Monoclinic Cu3PS4 from first principles

Cu3PS4 was built from Cu3PS4 (Pmn21) by rearranging the P and Cu atoms into a pattern of space group P21.

Method
r2SCAN: meta-GGA DFT (VASP), gave the structure
PBEsol: plane-wave DFT (VASP), relaxed for itself
PET-OMAD-S: machine-learned potential, relaxed for itself

Computing times, on virtual CPUs of a shared Intel Xeon server
Method | k-points | One run
r2SCAN (VASP) | 5×5×6 | not given
r2SCAN (GPAW) | 5×5×6 | 14 min on 8 CPUs
PBEsol (VASP) | 5×5×6 | not given
rSCAN (VASP) | 5×5×6 | not given
HSE06+D3(BJ) (VASP) | 3×3×3 | not given
PET-OMAD-S | n/a | under 1 s on 1 CPU
One run is the wall time to compute the 16-atom cell from scratch, at fixed geometry with those k-points, plus any analysis of its bands, orbitals and charges, which differs between methods.

The formation energy's elemental references include orthorhombic P and the S8 molecule. The density of states is a broadened average over interpolated bands, and can be 20% or more from the value at the Fermi level itself.

Structure
The crystal is monoclinic, P21 (No. 4), with a = 6.246 Å, b = 6.413 Å, c = 7.105 Å, β = 90.0°. Its sites are P 2a (0.416, 0.365, 0.638); Cu 2a (0.074, 0.930, 0.125), 2a (0.080, 0.905, 0.613), 2a (0.402, 0.399, 0.132); S 2a (0.413, 0.763, 0.128), 2a (0.068, 0.276, 0.128), 2a (0.101, 0.261, 0.633), 2a (0.577, 0.285, 0.397).

Properties
Property | r2SCAN | PBEsol | PET-OMAD-S
Formation energy (eV/atom) | −0.256 | −0.209 | −0.222
Volume per atom (Å³) | 17.79 | 17.34 | 17.32
Bulk modulus (GPa) | n/a | n/a | 79
Density of states within 0.4 eV of E_F (states/eV per atom) | 0.45 | 0.46 | n/a

It has no band gap in r2SCAN, and the states at the Fermi level are mainly Cu d and S p.

Experiment
A sample of this composition has been made, with a cell that fits Pmn21 (Yang et al., 2021).

Stability
At 0 K, PET-OMAD-S finds no imaginary vibration at the zone centre. In r2SCAN another ordering, of space group Pmn21, lies 134 meV/atom lower.